Relaxed structures: HfZr2CN2

In HfZr2CN2, every Zr atom was replaced by Nb or Ta. Each began in the structure of HfZr2CN2, and the atoms and the lattice relaxed within its symmetry.

HfZr2CN2 (Immm), relaxed in r2SCAN (our DFT code):
{"group": "Immm", "cell": {"a": 3.257, "b": 4.601, "c": 9.8}, "sites": [["C", "2a", 0, 0, 0], ["Hf", "2d", 0, 0.5, 0], ["N", "4i", 0, 0, 0.3384], ["Zr", "4j", 0, 0.5, 0.3361]]}

HfZr2CN2 (Immm), relaxed in PBEsol (our DFT code):
{"group": "Immm", "cell": {"a": 3.235, "b": 4.569, "c": 9.722}, "sites": [["C", "2a", 0, 0, 0], ["Hf", "2d", 0, 0.5, 0], ["N", "4i", 0, 0, 0.3378], ["Zr", "4j", 0, 0.5, 0.3351]]}

HfZr2CN2 (Immm), relaxed in optB88-vdW (VASP):
{"group": "Immm", "cell": {"a": 3.261, "b": 4.611, "c": 9.809}, "sites": [["C", "2a", 0, 0, 0], ["Hf", "2d", 0, 0.5, 0], ["N", "4i", 0, 0, 0.3386], ["Zr", "4j", 0, 0.5, 0.3356]]}

HfZr2CN2 (Immm), relaxed in GAM (VASP):
{"group": "Immm", "cell": {"a": 3.262, "b": 4.611, "c": 9.826}, "sites": [["C", "2a", 0, 0, 0], ["Hf", "2d", 0, 0.5, 0], ["N", "4i", 0, 0, 0.339], ["Zr", "4j", 0, 0.5, 0.3369]]}

HfZr2CN2 (Immm), relaxed in r2SCAN+SOC (our DFT code):
{"group": "Immm", "cell": {"a": 3.257, "b": 4.6, "c": 9.798}, "sites": [["C", "2a", 0, 0, 0], ["Hf", "2d", 0, 0.5, 0], ["N", "4i", 0, 0, 0.3385], ["Zr", "4j", 0, 0.5, 0.3361]]}

HfNb2CN2 (Immm), relaxed in r2SCAN (our DFT code):
{"group": "Immm", "cell": {"a": 3.184, "b": 4.498, "c": 9.47}, "sites": [["C", "2a", 0, 0, 0], ["Hf", "2d", 0, 0.5, 0], ["N", "4i", 0, 0, 0.333], ["Nb", "4j", 0, 0.5, 0.3459]]}

HfNb2CN2 (Immm), relaxed in optB88-vdW (VASP):
{"group": "Immm", "cell": {"a": 3.194, "b": 4.534, "c": 9.522}, "sites": [["C", "2a", 0, 0, 0], ["Hf", "2d", 0, 0.5, 0], ["N", "4i", 0, 0, 0.336], ["Nb", "4j", 0, 0.5, 0.3422]]}

HfNb2CN2 (Immm), relaxed in GAM (VASP):
{"group": "Immm", "cell": {"a": 3.182, "b": 4.493, "c": 9.495}, "sites": [["C", "2a", 0, 0, 0], ["Hf", "2d", 0, 0.5, 0], ["N", "4i", 0, 0, 0.3317], ["Nb", "4j", 0, 0.5, 0.3488]]}

HfNb2CN2 (Immm), relaxed in r2SCAN+SOC (our DFT code):
{"group": "Immm", "cell": {"a": 3.183, "b": 4.497, "c": 9.469}, "sites": [["C", "2a", 0, 0, 0], ["Hf", "2d", 0, 0.5, 0], ["N", "4i", 0, 0, 0.3331], ["Nb", "4j", 0, 0.5, 0.3459]]}

HfTa2CN2 (Immm), relaxed in PBEsol (our DFT code):
{"group": "Immm", "cell": {"a": 3.15, "b": 4.447, "c": 9.411}, "sites": [["C", "2a", 0, 0, 0], ["Hf", "2d", 0, 0.5, 0], ["N", "4i", 0, 0, 0.3285], ["Ta", "4j", 0, 0.5, 0.344]]}

HfTa2CN2 (Immm), relaxed in optB88-vdW (VASP):
{"group": "Immm", "cell": {"a": 3.182, "b": 4.495, "c": 9.494}, "sites": [["C", "2a", 0, 0, 0], ["Hf", "2d", 0, 0.5, 0], ["N", "4i", 0, 0, 0.3294], ["Ta", "4j", 0, 0.5, 0.3453]]}

HfTa2CN2 (Immm), relaxed in GAM (VASP):
{"group": "Immm", "cell": {"a": 3.165, "b": 4.464, "c": 9.516}, "sites": [["C", "2a", 0, 0, 0], ["Hf", "2d", 0, 0.5, 0], ["N", "4i", 0, 0, 0.3267], ["Ta", "4j", 0, 0.5, 0.3495]]}

HfTa2CN2 (Immm), relaxed in r2SCAN+SOC (our DFT code):
{"group": "Immm", "cell": {"a": 3.171, "b": 4.466, "c": 9.476}, "sites": [["C", "2a", 0, 0, 0], ["Hf", "2d", 0, 0.5, 0], ["N", "4i", 0, 0, 0.3277], ["Ta", "4j", 0, 0.5, 0.3478]]}

HfNb2CN2 (Immm), held on the lattice of HfZr2CN2, relaxed in r2SCAN (our DFT code):
{"group": "Immm", "cell": {"a": 3.257, "b": 4.602, "c": 9.799}, "sites": [["C", "2a", 0, 0, 0], ["Hf", "2d", 0, 0.5, 0], ["N", "4i", 0, 0, 0.3348], ["Nb", "4j", 0, 0.5, 0.3509]]}

HfNb2CN2 (Immm), held on the lattice of HfZr2CN2, relaxed in PBEsol (our DFT code):
{"group": "Immm", "cell": {"a": 3.235, "b": 4.569, "c": 9.722}, "sites": [["C", "2a", 0, 0, 0], ["Hf", "2d", 0, 0.5, 0], ["N", "4i", 0, 0, 0.3337], ["Nb", "4j", 0, 0.5, 0.3473]]}

HfNb2CN2 (Immm), held on the lattice of HfZr2CN2, relaxed in optB88-vdW (VASP):
{"group": "Immm", "cell": {"a": 3.262, "b": 4.611, "c": 9.809}, "sites": [["C", "2a", 0, 0, 0], ["Hf", "2d", 0, 0.5, 0], ["N", "4i", 0, 0, 0.3366], ["Nb", "4j", 0, 0.5, 0.3478]]}

HfNb2CN2 (Immm), held on the lattice of HfZr2CN2, relaxed in GAM (VASP):
{"group": "Immm", "cell": {"a": 3.262, "b": 4.611, "c": 9.826}, "sites": [["C", "2a", 0, 0, 0], ["Hf", "2d", 0, 0.5, 0], ["N", "4i", 0, 0, 0.3341], ["Nb", "4j", 0, 0.5, 0.3535]]}

HfNb2CN2 (Immm), held on the lattice of HfZr2CN2, relaxed in r2SCAN+SOC (our DFT code):
{"group": "Immm", "cell": {"a": 3.256, "b": 4.6, "c": 9.799}, "sites": [["C", "2a", 0, 0, 0], ["Hf", "2d", 0, 0.5, 0], ["N", "4i", 0, 0, 0.3348], ["Nb", "4j", 0, 0.5, 0.3509]]}
